Relaxed structures: Sc9HfAl2

One point defect at a time was put into Sc9HfAl2: Sc-on-Al antisite; Sc vacancy (site 1 of 4); Sc vacancy (site 4 of 4). The perfect cell has 24 atoms. Its lattice was held, and the atoms relaxed.

A neutral Sc-on-Al antisite in Sc9HfAl2 (P4/mmm), 24-atom cell, relaxed in r2SCAN (VASP):
{"group": "I4mm", "cell": {"a": 6.303, "c": 27.227}, "sites": [["Al", "2a", 0, 0, 0.1674], ["Al", "2a", 0, 0, 0.3305], ["Al", "2a", 0, 0, 0.6677], ["Hf", "2a", 0, 0, 0.5014], ["Hf", "2a", 0, 0, 0.9999], ["Sc", "2a", 0, 0, 0.8336], ["Sc", "4b", 0, 0.5, 0.0024], ["Sc", "4b", 0, 0.5, 0.168], ["Sc", "4b", 0, 0.5, 0.3292], ["Sc", "8c", 0.2472, 0.2472, 0.4172], ["Sc", "8c", 0.2496, 0.2496, 0.0851], ["Sc", "8c", 0.2498, 0.2498, 0.2478]]}

A neutral Sc-on-Al antisite in Sc9HfAl2 (P4/mmm), 24-atom cell, relaxed in PBEsol (VASP):
{"group": "I4mm", "cell": {"a": 6.229, "c": 26.713}, "sites": [["Al", "2a", 0, 0, 0.1673], ["Al", "2a", 0, 0, 0.3308], ["Al", "2a", 0, 0, 0.6673], ["Hf", "2a", 0, 0, 0.5013], ["Hf", "2a", 0, 0, 0.9996], ["Sc", "2a", 0, 0, 0.8338], ["Sc", "4b", 0, 0.5, 0.0019], ["Sc", "4b", 0, 0.5, 0.1677], ["Sc", "4b", 0, 0.5, 0.3301], ["Sc", "8c", 0.2477, 0.2477, 0.4174], ["Sc", "8c", 0.2496, 0.2496, 0.2481], ["Sc", "8c", 0.2497, 0.2497, 0.0847]]}

A neutral Sc vacancy (site 1 of 4) in Sc9HfAl2 (P4/mmm), 24-atom cell, relaxed in r2SCAN (VASP):
{"group": "Fmm2", "cell": {"a": 8.914, "b": 27.227, "c": 8.914}, "sites": [["Al", "16e", 0.2499, 0.1689, 0.7559], ["Hf", "8d", 0.1871, 0, 0.2138], ["Sc", "4a", 0, 0, 0.5002], ["Sc", "8b", 0.25, 0.25, 0.0064], ["Sc", "8c", 0, 0.0692, 0.773], ["Sc", "8c", 0, 0.0938, 0.2507], ["Sc", "8c", 0, 0.1675, 0.5187], ["Sc", "8c", 0, 0.1687, 0.9895], ["Sc", "8c", 0, 0.2479, 0.2551], ["Sc", "16e", 0.2433, 0.0849, 0.502]]}

A neutral Sc vacancy (site 1 of 4) in Sc9HfAl2 (P4/mmm), 24-atom cell, relaxed in PBEsol (VASP):
{"group": "Fmm2", "cell": {"a": 8.809, "b": 26.713, "c": 8.809}, "sites": [["Al", "16e", 0.249, 0.1681, 0.7553], ["Hf", "8d", 0.1948, 0, 0.2212], ["Sc", "4a", 0, 0, 0.4996], ["Sc", "8b", 0.25, 0.25, 0.0055], ["Sc", "8c", 0, 0.0723, 0.7658], ["Sc", "8c", 0, 0.0917, 0.254], ["Sc", "8c", 0, 0.1667, 0.5144], ["Sc", "8c", 0, 0.1684, 0.9944], ["Sc", "8c", 0, 0.2484, 0.2549], ["Sc", "16e", 0.2482, 0.0838, 0.5013]]}

A neutral Sc vacancy (site 4 of 4) in Sc9HfAl2 (P4/mmm), 24-atom cell, relaxed in r2SCAN (VASP):
23
Lattice="-4.4568 4.4568 0 4.4568 4.4568 0 0 -4.4568 -13.6135" pbc="T T T"
Sc 0 0.065 -13.608
Sc 0 4.391 -13.608
Sc -2.228 0 -11.28
Sc 2.228 0 -11.28
Sc 0 2.228 -11.23
Sc 0 -0.197 -9.09
Sc 0 4.654 -9.09
Al -2.129 2.228 -8.988
Al 2.129 2.228 -8.988
Sc -2.228 0 -6.865
Sc 2.228 0 -6.865
Sc 0 2.228 -6.823
Sc 0 6.685 -6.767
Sc 0 -0.009 -4.604
Al -2.21 2.228 -4.609
Al 2.21 2.228 -4.609
Sc 0 4.465 -4.604
Sc 0 2.228 -2.319
Sc -2.228 4.457 -2.27
Sc 2.228 4.457 -2.27
Sc 0 6.685 -2.274
Hf -2.2 6.685 -0.01
Hf 2.2 6.685 -0.01

A neutral Sc vacancy (site 4 of 4) in Sc9HfAl2 (P4/mmm), 24-atom cell, relaxed in PBEsol (VASP):
23
Lattice="-4.4046 4.4046 0 4.4046 4.4046 0 0 -4.4046 -13.3563" pbc="T T T"
Sc 0 0.034 -13.344
Sc 0 4.371 -13.344
Sc -2.202 0 -11.083
Sc 2.202 0 -11.083
Sc 0 2.202 -11.047
Sc 0 -0.189 -8.938
Sc 0 4.594 -8.938
Al -2.107 2.202 -8.836
Al 2.107 2.202 -8.836
Sc -2.202 0 -6.731
Sc 2.202 0 -6.731
Sc 0 2.202 -6.69
Sc 0 6.607 -6.64
Sc 0 -0.008 -4.501
Al -2.183 2.202 -4.513
Al 2.183 2.202 -4.513
Sc 0 4.412 -4.501
Sc 0 2.202 -2.265
Sc -2.202 4.405 -2.212
Sc 2.202 4.405 -2.212
Sc 0 6.607 -2.212
Hf -2.159 6.607 -0.01
Hf 2.159 6.607 -0.01
